Relaxed structures: Co3Ag3Cu

The amount of Au in Co3Ag3Cu was varied, by putting it in place of one Ag atom (site 2 of 3) in cells of 28 and 14 atoms. In each cell the atoms and the lattice relaxed.

Au substituting for Ag (site 2 of 3) in Co3Ag3Cu (R3m), 8.33% Au, spin-polarized, relaxed in PBEsol:
{"group": "R3m", "cell": {"a": 5.345, "c": 45.557}, "sites": [["Ag", "3a", 0, 0, 0.8591], ["Ag", "3a", 0, 0, 0.9984], ["Ag", "9b", 0, 0.5, 0.4284], ["Ag", "9b", 0.0001, 0.5, 0.9978], ["Ag", "9b", 0.1667, 0.3335, 0.1926], ["Au", "3a", 0, 0, 0.429], ["Co", "3a", 0, 0, 0.1442], ["Co", "3a", 0, 0, 0.2816], ["Co", "3a", 0, 0, 0.5756], ["Co", "9b", 0.0004, 0.5002, 0.5755], ["Co", "9b", 0.1669, 0.3338, 0.4771], ["Co", "9b", 0.1671, 0.3343, 0.615], ["Cu", "3a", 0, 0, 0.7129], ["Cu", "9b", 0.1678, 0.3356, 0.0467]]}

Au substituting for Ag (site 2 of 3) in Co3Ag3Cu (R3m), 16.7% Au, spin-polarized, relaxed in PBEsol:
14
Lattice="-1.3403 2.3214 0 1.3403 2.3214 0 0 -1.5476 -30.3098" pbc="T T T"
Ag 0 3.095 -30.211
Co 0 1.548 -27.954
Co 0 0 -26.163
Ag 0 3.095 -23.907
Co 0 1.548 -21.699
Au 0 0 -19.494
Cu 0 3.095 -17.269
Ag 0 1.548 -15.062
Co 0 0 -12.805
Co 0 3.095 -11.014
Ag 0 1.548 -8.758
Co 0 0 -6.544
Ag 0 3.095 -4.327
Cu 0 1.548 -2.114
